Crystal record: NaCa4B3N6 (Im-3m)

This crystal was modelled from NaBa4B3N6 (Im-3m) by replacing Ba by Ca.

Method
VASP relaxed the cell in r2SCAN, with PBE PAW potentials (B, N, Na_pv, Ca_sv), a 520 eV cutoff, Gaussian smearing of 0.02 eV. That geometry also served for the hybrid HSE06 (Quantum ESPRESSO).

Computing times, on virtual CPUs of a shared Intel Xeon server
Method | k-points | One run
r2SCAN (VASP) | 4×4×4 | not given
LAK (VASP) | 4×4×4 | not given
HSE06 (Quantum ESPRESSO) | 3×3×3 | 9.3 min on 16 CPUs
DD-RSH-CAM (VASP) | 3×3×3 | not given
One run is the wall time to compute the 14-atom cell from scratch, at fixed geometry with those k-points, plus any analysis of its bands, orbitals and charges, which differs between methods. One run of DD-RSH-CAM (VASP) leaves out the run for its permittivity.

The HSE06 k-mesh misses a band edge, which was reached by a step of 0.20 eV along the r2SCAN bands. For the thermal conductivity, force constants were fitted to randomly displaced supercells, with k-meshes of their own, for the phonons' Boltzmann equation with three-phonon, four-phonon and isotope scattering. The crystal is perfect, ordered and at its 0 K volume, and conduction and scattering by electrons are left out. With r2SCAN or PBEsol, half of about 90 measured crystals came within a fifth and nine in ten within a factor of 2, not counting the softest and most anharmonic, for which no value is given. Heat that tunnels between modes is added, by Wigner's formula. Where no program gave Born charges under r2SCAN, PBEsol's were used, which in eleven tests changed a value by up to 4%. Where vibrations are sensitive to thermal motion, as here, PBEsol has typically come out a sixth too low.

Properties
Property | r2SCAN | HSE06
Band gap (eV) | 2.56 | 3.14
Formation energy (eV/atom) | −1.316 | n/a
Volume per atom (Å³) | 13.49 | n/a
Mean lattice thermal conductivity at 300 K (W/(m K)) | 3.64 | n/a

In r2SCAN the gap is indirect; the valence edge is mainly N p; the conduction edge is mainly N s and Ca s.

Stability
At 0 K, PBEsol in the program VASP finds no imaginary vibration at the zone centre.

Structure
The crystal is cubic (Im-3m). Its primitive cell in POSCAR format:
NaCa4B3N6
1.0
-3.6146 3.6146 3.6146
3.6146 -3.6146 3.6146
3.6146 3.6146 -3.6146
B N Na Ca
3 6 1 4
Direct
0 0.5 0.5
0.5 0 0.5
0.5 0.5 0
0 0.3161 0.3161
0 0.6839 0.6839
0.3161 0 0.3161
0.6839 0 0.6839
0.3161 0.3161 0
0.6839 0.6839 0
0 0 0
0.5 0.5 0.5
0.5 0 0
0 0 0.5
0 0.5 0